Orthorhombic CsLaAl2Ge2 from first principles

The starting structure is that of BaAlSi (P-6m2), with Ba replaced by equal parts of Cs and La and Si replaced by Ge in one ordered arrangement.

The geometry is from PBE (GPAW, 400 eV cutoff) under symmetry constraints. Values from the machine-learned potential SevenNet-0 follow a separate relaxation.

Computing times, on virtual CPUs of a shared server
Method | k-points | One run
PBE (GPAW) | 9×8×5 | 3.5 min on 2 CPUs
SevenNet-0 | n/a | under 1 s on 1 CPU
One run is the wall time to compute the 6-atom cell from scratch, at fixed geometry with those k-points, plus any analysis of its bands, orbitals and charges, which differs between methods.

A machine-learned potential finds that this structure, once disturbed, distorts and gains at least 18 meV per atom. The density of states is a broadened average over interpolated bands, and can be 20% or more from the value at the Fermi level itself. The k-mesh alone can make changes of about 3% in the density of states, so its trend here is hardly resolved.

Property | Method and value
Formation energy (eV/atom) | PBE gives −0.189, SevenNet-0 gives −0.279
Volume per atom (Å³) | PBE gives 28.01, SevenNet-0 gives 27.28
Bulk modulus (GPa) | SevenNet-0 gives 36
Density of states at E_F (states/eV per atom) | PBE gives 0.61

It has no band gap in PBE.

At 0 K, SevenNet-0 finds no imaginary vibration in a supercell of 24 atoms.

The crystal is orthorhombic (Pmm2). Its primitive cell in JSON:
{"lattice_angstrom": [[-4.3535, 0.0, 0.0], [0.0, -5.0198, 0.0], [0.0, 0.0, 7.6911]], "species": ["Al", "Al", "Ge", "Ge", "Cs", "La"], "fractional": [[0.0, 0.5, 0.3408], [0.5, 0.5, 0.8252], [0.5, 0.5, 0.1839], [0.0, 0.5, 0.6581], [0.0, 0.0, 0.003], [0.5, 0.0, 0.4892]]}